Trigonal BaAg4PSb from first principles

This crystal was built from SrAg4PSb (R3m; itself made from SrAg4Sb2 by substitution) by replacing Sr by Ba.

How was it computed?
The geometry is from PBEsol (VASP, 500 eV cutoff) under symmetry constraints. Values from the machine-learned potential PET-MAD-S 1.6 follow a separate relaxation.

Computing times, on virtual CPUs of a shared server
Method | k-points | One run
PBEsol (VASP) | 10×10×10 | 62 s on 8 CPUs
r2SCAN (VASP) | 10×10×10 | 5.9 min on 6 CPUs
PET-MAD-S 1.6 | n/a | under 1 s on 1 CPU
One run is the wall time to compute the 7-atom cell from scratch, at fixed geometry with those k-points, plus any analysis of its bands, orbitals and charges, which differs between methods.

A machine-learned potential finds that this structure, once disturbed, distorts and gains at least 6 meV per atom. The density of states is a broadened average over interpolated bands, and can be 20% or more from the value at the Fermi level itself. The formation energy's elemental references include orthorhombic P. A review of the runs doubts the density of states, as the average over energy may be far from the value at the Fermi level itself, and can even change the other way.

Where are the atoms?
data_BaAg4PSb
_symmetry_space_group_name_H-M 'R3m'
_symmetry_Int_Tables_number 160
_cell_length_a 4.579
_cell_length_b 4.579
_cell_length_c 25.429
_cell_angle_alpha 90
_cell_angle_beta 90
_cell_angle_gamma 120
loop_
_atom_site_label
_atom_site_fract_x
_atom_site_fract_y
_atom_site_fract_z
P1 0 0 0.2488
Ba1 0 0 0.993
Ag1 0 0 0.1488
Ag2 0 0 0.8575
Ag3 0 0 0.4389
Ag4 0 0 0.5653
Sb1 0 0 0.7476

What does the calculation predict?
Formation energy (eV/atom): PBEsol gives −0.298, PET-MAD-S 1.6 gives −0.356
Volume per atom (Å³): PBEsol gives 21.99, PET-MAD-S 1.6 gives 23.07
Density of states at E_F (states/eV per atom): PBEsol gives 0.17

It has no band gap in PBEsol.

What is known of its stability?
At 0 K, PET-MAD-S 1.6 finds it unstable against strain.